Relaxed structures: TiNi3Si8

The amount of Ge in TiNi3Si8 was varied, by putting it in place of one Si atom (site 1 of 4) in cells of 36 and 12 atoms. In each cell the atoms and the lattice relaxed.

TiNi3Si8 (R-3m), relaxed in vdW-DF2 (VASP):
{"group": "R-3m", "cell": {"a": 3.82, "c": 43.711}, "sites": [["Ni", "3a", 0, 0, 0], ["Ni", "6c", 0, 0, 0.2558], ["Si", "6c", 0, 0, 0.0554], ["Si", "6c", 0, 0, 0.2016], ["Si", "6c", 0, 0, 0.3108], ["Si", "6c", 0, 0, 0.437], ["Ti", "3b", 0, 0, 0.5]]}

Ge substituting for Si (site 1 of 4) in TiNi3Si8 (R-3m), 4.17% Ge, relaxed in r2SCAN (our DFT code):
36
Lattice="-0.0018 6.4617 0.0009 5.595 -3.2324 0.0009 -1.8676 -1.0783 -13.876" pbc="T T T"
Ni 1.831 -1.062 -13.858
Ni 3.726 2.116 -13.857
Ni 0.027 2.17 -13.858
Si 0.001 -0.003 -12.993
Si 3.727 0.001 -12.992
Si 1.858 3.227 -12.992
Si 1.863 -1.079 -11.525
Si -0.003 2.152 -11.525
Si 3.726 2.152 -11.524
Ni -0.003 0 -10.69
Ni 3.728 -0.003 -10.689
Ni 1.862 3.23 -10.689
Si 3.728 -2.156 -9.678
Si 1.864 1.075 -9.678
Si -0.002 4.308 -9.678
Si -0.001 0.001 -8.407
Si 3.73 -0.003 -8.406
Si 1.86 3.228 -8.406
Ti 3.722 -2.16 -6.942
Ti 1.869 1.071 -6.942
Ti -0.003 4.315 -6.942
Si 1.863 -1.078 -5.469
Si -0.002 2.153 -5.488
Si 3.727 2.152 -5.468
Si 3.728 -2.156 -4.203
Si 1.862 1.075 -4.203
Si -0.003 4.306 -4.203
Ni 1.864 -1.078 -3.182
Ni -0.002 2.153 -3.225
Ni 3.727 2.152 -3.181
Si -0.001 -0.021 -2.359
Si 3.711 0.008 -2.359
Si 1.88 3.24 -2.358
Si 1.864 -1.078 -0.861
Ge -0.001 2.154 -0.863
Si 3.728 2.153 -0.861

Ge substituting for Si (site 1 of 4) in TiNi3Si8 (R-3m), 4.17% Ge, relaxed in PBEsol (our DFT code):
36
Lattice="0.002 6.4456 0.0006 5.583 -3.2211 0.0006 -1.8638 -1.076 -13.8846" pbc="T T T"
Ni 1.826 -1.056 -13.866
Ni 3.721 2.11 -13.865
Ni 0.032 2.167 -13.866
Si -0.001 -0.002 -12.994
Si 3.721 0.001 -12.993
Si 1.86 3.222 -12.993
Si 1.859 -1.074 -11.525
Si 0.001 2.148 -11.525
Si 3.722 2.148 -11.525
Ni -0.003 0.001 -10.682
Ni 3.722 -0.002 -10.681
Ni 1.863 3.224 -10.681
Si 3.72 -2.149 -9.671
Si 1.861 1.074 -9.672
Si 0 4.297 -9.672
Si 0 0.002 -8.392
Si 3.725 0 -8.392
Si 1.859 3.221 -8.391
Ti 3.713 -2.152 -6.946
Ti 1.868 1.07 -6.946
Ti 0 4.305 -6.946
Si 1.86 -1.075 -5.493
Si -0.001 2.148 -5.511
Si 3.722 2.149 -5.492
Si 3.721 -2.148 -4.218
Si 1.861 1.074 -4.218
Si 0 4.297 -4.218
Ni 1.86 -1.074 -3.199
Ni 0 2.148 -3.242
Ni 3.722 2.149 -3.199
Si -0.001 -0.02 -2.368
Si 3.705 0.01 -2.368
Si 1.878 3.232 -2.368
Si 1.861 -1.073 -0.871
Ge 0.001 2.149 -0.869
Si 3.724 2.15 -0.87

Ge substituting for Si (site 1 of 4) in TiNi3Si8 (R-3m), 4.17% Ge, relaxed in vdW-DF2 (VASP):
36
Lattice="-0.002 6.6347 -0.0003 5.7449 -3.3191 -0.0003 -1.9132 -1.1046 -14.6423" pbc="T T T"
Ni 1.851 -1.068 -14.617
Ni 3.83 2.136 -14.618
Ni 0.066 2.25 -14.617
Si -0.008 0.005 -13.614
Si 3.83 -0.01 -13.614
Si 1.923 3.322 -13.613
Si 1.907 -1.103 -12.206
Si 0.006 2.215 -12.205
Si 3.828 2.201 -12.206
Ni -0.012 0.005 -11.221
Ni 3.828 -0.014 -11.222
Ni 1.924 3.323 -11.221
Si 3.83 -2.213 -10.067
Si 1.915 1.105 -10.084
Si -0.001 4.424 -10.084
Si -0.001 0.002 -8.853
Si 3.83 -0.003 -8.853
Si 1.913 3.317 -8.853
Ti 3.828 -2.214 -7.321
Ti 1.919 1.103 -7.33
Ti -0.001 4.428 -7.33
Si 1.917 -1.106 -5.797
Si 0.001 2.212 -5.806
Si 3.83 2.212 -5.797
Si 3.83 -2.213 -4.57
Si 1.917 1.105 -4.574
Si 0 4.425 -4.574
Ni 0.002 2.213 -3.461
Ni 1.916 -1.105 -3.428
Ni 3.831 2.211 -3.428
Si 0.002 -0.031 -2.456
Si 3.803 0.016 -2.457
Si 1.944 3.334 -2.457
Si 1.915 -1.106 -1.011
Ge -0.001 2.212 -0.96
Si 3.828 2.21 -1.011

Ge substituting for Si (site 1 of 4) in TiNi3Si8 (R-3m), 4.17% Ge, relaxed in HSE06 (our DFT code):
36
Lattice="-0.0038 6.4426 0.0015 5.5776 -3.2246 0.0015 -1.8633 -1.0758 -13.8614" pbc="T T T"
Ni 1.823 -1.06 -13.843
Ni 3.71 2.106 -13.841
Ni 0.025 2.162 -13.842
Si -0.002 -0.003 -12.971
Si 3.713 -0.003 -12.97
Si 1.851 3.217 -12.969
Si 1.855 -1.077 -11.509
Si -0.005 2.145 -11.509
Si 3.712 2.143 -11.507
Ni -0.004 -0.001 -10.67
Ni 3.714 -0.005 -10.668
Ni 1.855 3.219 -10.668
Si 3.716 -2.151 -9.657
Si 1.857 1.071 -9.658
Si -0.004 4.295 -9.658
Si -0.002 0.001 -8.386
Si 3.717 -0.004 -8.385
Si 1.851 3.217 -8.385
Ti 3.709 -2.155 -6.934
Ti 1.862 1.067 -6.934
Ti -0.006 4.302 -6.934
Si 1.856 -1.077 -5.474
Si -0.004 2.146 -5.494
Si 3.713 2.144 -5.473
Si 3.715 -2.152 -4.208
Si 1.854 1.071 -4.207
Si -0.006 4.293 -4.207
Ni 1.857 -1.076 -3.187
Ni -0.004 2.146 -3.23
Ni 3.713 2.144 -3.185
Si -0.002 -0.02 -2.36
Si 3.699 0.006 -2.359
Si 1.871 3.229 -2.358
Si 1.858 -1.076 -0.869
Ge -0.002 2.147 -0.869
Si 3.715 2.145 -0.867

Ge substituting for Si (site 1 of 4) in TiNi3Si8 (R-3m), 12.5% Ge, relaxed in r2SCAN (our DFT code):
12
Lattice="1.8703 -3.2395 0 1.8703 3.2395 0 0 -2.1597 14.016" pbc="T T T"
Ni 1.87 -3.239 0.068
Si 1.87 1.08 0.948
Si 1.87 -3.239 2.394
Ni 1.87 1.08 3.25
Si 1.87 -1.08 4.255
Si 1.87 1.08 5.529
Ti 1.87 -1.08 6.995
Si 1.87 -3.239 8.465
Si 1.87 -1.08 9.739
Ni 1.87 -3.239 10.733
Si 1.87 1.08 11.584
Ge 1.87 -3.239 13.128

Ge substituting for Si (site 1 of 4) in TiNi3Si8 (R-3m), 12.5% Ge, relaxed in PBEsol (our DFT code):
12
Lattice="1.8653 -3.2308 0 1.8653 3.2308 0 0 -2.1539 14.0252" pbc="T T T"
Ni 1.865 -3.231 0.073
Si 1.865 1.077 0.953
Si 1.865 -3.231 2.404
Ni 1.865 1.077 3.266
Si 1.865 -1.077 4.269
Si 1.865 1.077 5.551
Ti 1.865 -1.077 6.999
Si 1.865 -3.231 8.451
Si 1.865 -1.077 9.733
Ni 1.865 -3.231 10.724
Si 1.865 1.077 11.581
Ge 1.865 -3.231 13.133

Ge substituting for Si (site 1 of 4) in TiNi3Si8 (R-3m), 12.5% Ge, relaxed in vdW-DF2 (VASP):
12
Lattice="1.919 -3.3238 0 1.919 3.3238 0 0 -2.2159 14.8838" pbc="T T T"
Ni 1.919 -3.324 0.141
Si 1.919 1.108 1.136
Si 1.919 -3.324 2.518
Ni 1.919 1.108 3.529
Si 1.919 -1.108 4.672
Si 1.919 1.108 5.893
Ti 1.919 -1.108 7.424
Si 1.919 -3.324 8.947
Si 1.919 -1.108 10.18
Ni 1.919 -3.324 11.294
Si 1.919 1.108 12.266
Ge 1.919 -3.324 13.861

Ge substituting for Si (site 1 of 4) in TiNi3Si8 (R-3m), 12.5% Ge, relaxed in HSE06 (our DFT code):
12
Lattice="1.8648 -3.23 0 1.8648 3.23 0 0 -2.1533 13.9966" pbc="T T T"
Ni 1.865 -3.23 0.068
Si 1.865 1.077 0.952
Si 1.865 -3.23 2.395
Ni 1.865 1.077 3.254
Si 1.865 -1.077 4.255
Si 1.865 1.077 5.532
Ti 1.865 -1.077 6.985
Si 1.865 -3.23 8.442
Si 1.865 -1.077 9.719
Ni 1.865 -3.23 10.709
Si 1.865 1.077 11.566
Ge 1.865 -3.23 13.104
